Relaxed structures: MgHgSn2P4

A uniaxial stress strained MgHgSn2P4 along [001]. Positive strain is tensile. The atoms and the rest of the lattice relaxed, so that the only stress is the imposed one.

MgHgSn2P4 (I-4), relaxed in HSE06 (our DFT code):
{"group": "I-4", "cell": {"a": 5.903, "c": 11.531}, "sites": [["Hg", "2d", 0, 0.5, 0.75], ["Mg", "2a", 0, 0, 0], ["P", "8g", 0.2442, 0.2525, 0.3762], ["Sn", "2b", 0, 0, 0.5], ["Sn", "2c", 0, 0.5, 0.25]]}

MgHgSn2P4 (I-4), relaxed in vdW-DF-cx (SIESTA):
{"group": "I-4", "cell": {"a": 5.918, "c": 11.626}, "sites": [["Hg", "2d", 0, 0.5, 0.75], ["Mg", "2a", 0, 0, 0], ["P", "8g", 0.2491, 0.75, 0.1245], ["Sn", "2b", 0, 0, 0.5], ["Sn", "2c", 0, 0.5, 0.25]]}

MgHgSn2P4 (I-4), -1.6% uniaxial strain along [001], relaxed in HSE06 (our DFT code):
{"group": "I-4", "cell": {"a": 5.937, "c": 11.347}, "sites": [["Hg", "2d", 0, 0.5, 0.75], ["Mg", "2a", 0, 0, 0], ["P", "8g", 0.2439, 0.2524, 0.3764], ["Sn", "2b", 0, 0, 0.5], ["Sn", "2c", 0, 0.5, 0.25]]}

MgHgSn2P4 (I-4), -1.6% uniaxial strain along [001], relaxed in PBEsol (our DFT code):
{"group": "I-4", "cell": {"a": 5.917, "c": 11.332}, "sites": [["Hg", "2d", 0, 0.5, 0.75], ["Mg", "2a", 0, 0, 0], ["P", "8g", 0.2469, 0.2513, 0.3759], ["Sn", "2b", 0, 0, 0.5], ["Sn", "2c", 0, 0.5, 0.25]]}

MgHgSn2P4 (I-4), -1.6% uniaxial strain along [001], relaxed in r2SCAN (our DFT code):
{"group": "I-4", "cell": {"a": 5.944, "c": 11.365}, "sites": [["Hg", "2d", 0, 0.5, 0.75], ["Mg", "2a", 0, 0, 0], ["P", "8g", 0.2448, 0.2526, 0.3765], ["Sn", "2b", 0, 0, 0.5], ["Sn", "2c", 0, 0.5, 0.25]]}

MgHgSn2P4 (I-4), -1.6% uniaxial strain along [001], relaxed in vdW-DF-cx (SIESTA):
{"group": "I-4", "cell": {"a": 5.954, "c": 11.44}, "sites": [["Hg", "2d", 0, 0.5, 0.75], ["Mg", "2a", 0, 0, 0], ["P", "8g", 0.2491, 0.7496, 0.1244], ["Sn", "2b", 0, 0, 0.5], ["Sn", "2c", 0, 0.5, 0.25]]}

MgHgSn2P4 (I-4), -0.8% uniaxial strain along [001], relaxed in HSE06 (our DFT code):
{"group": "I-4", "cell": {"a": 5.92, "c": 11.439}, "sites": [["Hg", "2d", 0, 0.5, 0.75], ["Mg", "2a", 0, 0, 0], ["P", "8g", 0.2441, 0.2525, 0.3763], ["Sn", "2b", 0, 0, 0.5], ["Sn", "2c", 0, 0.5, 0.25]]}

MgHgSn2P4 (I-4), -0.8% uniaxial strain along [001], relaxed in PBEsol (our DFT code):
{"group": "I-4", "cell": {"a": 5.899, "c": 11.424}, "sites": [["Hg", "2d", 0, 0.5, 0.75], ["Mg", "2a", 0, 0, 0], ["P", "8g", 0.2471, 0.2513, 0.3758], ["Sn", "2b", 0, 0, 0.5], ["Sn", "2c", 0, 0.5, 0.25]]}

MgHgSn2P4 (I-4), -0.8% uniaxial strain along [001], relaxed in r2SCAN (our DFT code):
{"group": "I-4", "cell": {"a": 5.927, "c": 11.457}, "sites": [["Hg", "2d", 0, 0.5, 0.75], ["Mg", "2a", 0, 0, 0], ["P", "8g", 0.2449, 0.2527, 0.3764], ["Sn", "2b", 0, 0, 0.5], ["Sn", "2c", 0, 0.5, 0.25]]}

MgHgSn2P4 (I-4), -0.8% uniaxial strain along [001], relaxed in vdW-DF-cx (SIESTA):
{"group": "I-4", "cell": {"a": 5.936, "c": 11.533}, "sites": [["Hg", "2d", 0, 0.5, 0.75], ["Mg", "2a", 0, 0, 0], ["P", "8g", 0.2491, 0.7498, 0.1245], ["Sn", "2b", 0, 0, 0.5], ["Sn", "2c", 0, 0.5, 0.25]]}

MgHgSn2P4 (I-4), +0.8% uniaxial strain along [001], relaxed in HSE06 (our DFT code):
{"group": "I-4", "cell": {"a": 5.886, "c": 11.623}, "sites": [["Hg", "2d", 0, 0.5, 0.75], ["Mg", "2a", 0, 0, 0], ["P", "8g", 0.2444, 0.2525, 0.3761], ["Sn", "2b", 0, 0, 0.5], ["Sn", "2c", 0, 0.5, 0.25]]}

MgHgSn2P4 (I-4), +0.8% uniaxial strain along [001], relaxed in PBEsol (our DFT code):
{"group": "I-4", "cell": {"a": 5.864, "c": 11.608}, "sites": [["Hg", "2d", 0, 0.5, 0.75], ["Mg", "2a", 0, 0, 0], ["P", "8g", 0.2475, 0.2514, 0.3756], ["Sn", "2b", 0, 0, 0.5], ["Sn", "2c", 0, 0.5, 0.25]]}

MgHgSn2P4 (I-4), +0.8% uniaxial strain along [001], relaxed in r2SCAN (our DFT code):
{"group": "I-4", "cell": {"a": 5.892, "c": 11.642}, "sites": [["Hg", "2d", 0, 0.5, 0.75], ["Mg", "2a", 0, 0, 0], ["P", "8g", 0.2453, 0.2528, 0.3762], ["Sn", "2b", 0, 0, 0.5], ["Sn", "2c", 0, 0.5, 0.25]]}

MgHgSn2P4 (I-4), +0.8% uniaxial strain along [001], relaxed in vdW-DF-cx (SIESTA):
{"group": "I-4", "cell": {"a": 5.902, "c": 11.719}, "sites": [["Hg", "2d", 0, 0.5, 0.75], ["Mg", "2a", 0, 0, 0], ["P", "8g", 0.249, 0.7502, 0.1246], ["Sn", "2b", 0, 0, 0.5], ["Sn", "2c", 0, 0.5, 0.25]]}

MgHgSn2P4 (I-4), +1.6% uniaxial strain along [001], relaxed in HSE06 (our DFT code):
{"group": "I-4", "cell": {"a": 5.87, "c": 11.716}, "sites": [["Hg", "2d", 0, 0.5, 0.75], ["Mg", "2a", 0, 0, 0], ["P", "8g", 0.2446, 0.2526, 0.3761], ["Sn", "2b", 0, 0, 0.5], ["Sn", "2c", 0, 0.5, 0.25]]}

MgHgSn2P4 (I-4), +1.6% uniaxial strain along [001], relaxed in PBEsol (our DFT code):
{"group": "I-4", "cell": {"a": 5.847, "c": 11.7}, "sites": [["Hg", "2d", 0, 0.5, 0.75], ["Mg", "2a", 0, 0, 0], ["P", "8g", 0.2477, 0.2514, 0.3755], ["Sn", "2b", 0, 0, 0.5], ["Sn", "2c", 0, 0.5, 0.25]]}

MgHgSn2P4 (I-4), +1.6% uniaxial strain along [001], relaxed in r2SCAN (our DFT code):
{"group": "I-4", "cell": {"a": 5.876, "c": 11.734}, "sites": [["Hg", "2d", 0, 0.5, 0.75], ["Mg", "2a", 0, 0, 0], ["P", "8g", 0.2455, 0.2528, 0.3761], ["Sn", "2b", 0, 0, 0.5], ["Sn", "2c", 0, 0.5, 0.25]]}

MgHgSn2P4 (I-4), +1.6% uniaxial strain along [001], relaxed in vdW-DF-cx (SIESTA):
{"group": "I-4", "cell": {"a": 5.885, "c": 11.812}, "sites": [["Hg", "2d", 0, 0.5, 0.75], ["Mg", "2a", 0, 0, 0], ["P", "8g", 0.249, 0.7505, 0.1247], ["Sn", "2b", 0, 0, 0.5], ["Sn", "2c", 0, 0.5, 0.25]]}

MgHgSn2P4 (I-4), +1.6% uniaxial strain along [001], other dimensions held, relaxed in HSE06 (our DFT code):
{"group": "I-4", "cell": {"a": 5.903, "c": 11.716}, "sites": [["Hg", "2d", 0, 0.5, 0.75], ["Mg", "2a", 0, 0, 0], ["P", "8g", 0.244, 0.2524, 0.3761], ["Sn", "2b", 0, 0, 0.5], ["Sn", "2c", 0, 0.5, 0.25]]}

MgHgSn2P4 (I-4), +1.6% uniaxial strain along [001], other dimensions held, relaxed in PBEsol (our DFT code):
{"group": "I-4", "cell": {"a": 5.881, "c": 11.7}, "sites": [["Hg", "2d", 0, 0.5, 0.75], ["Mg", "2a", 0, 0, 0], ["P", "8g", 0.2471, 0.2512, 0.3755], ["Sn", "2b", 0, 0, 0.5], ["Sn", "2c", 0, 0.5, 0.25]]}

MgHgSn2P4 (I-4), +1.6% uniaxial strain along [001], other dimensions held, relaxed in r2SCAN (our DFT code):
{"group": "I-4", "cell": {"a": 5.91, "c": 11.734}, "sites": [["Hg", "2d", 0, 0.5, 0.75], ["Mg", "2a", 0, 0, 0], ["P", "8g", 0.2449, 0.2527, 0.3761], ["Sn", "2b", 0, 0, 0.5], ["Sn", "2c", 0, 0.5, 0.25]]}

MgHgSn2P4 (I-4), +1.6% uniaxial strain along [001], other dimensions held, relaxed in vdW-DF-cx (SIESTA):
{"group": "I-4", "cell": {"a": 5.919, "c": 11.812}, "sites": [["Hg", "2d", 0, 0.5, 0.75], ["Mg", "2a", 0, 0, 0], ["P", "8g", 0.2493, 0.75, 0.1248], ["Sn", "2b", 0, 0, 0.5], ["Sn", "2c", 0, 0.5, 0.25]]}
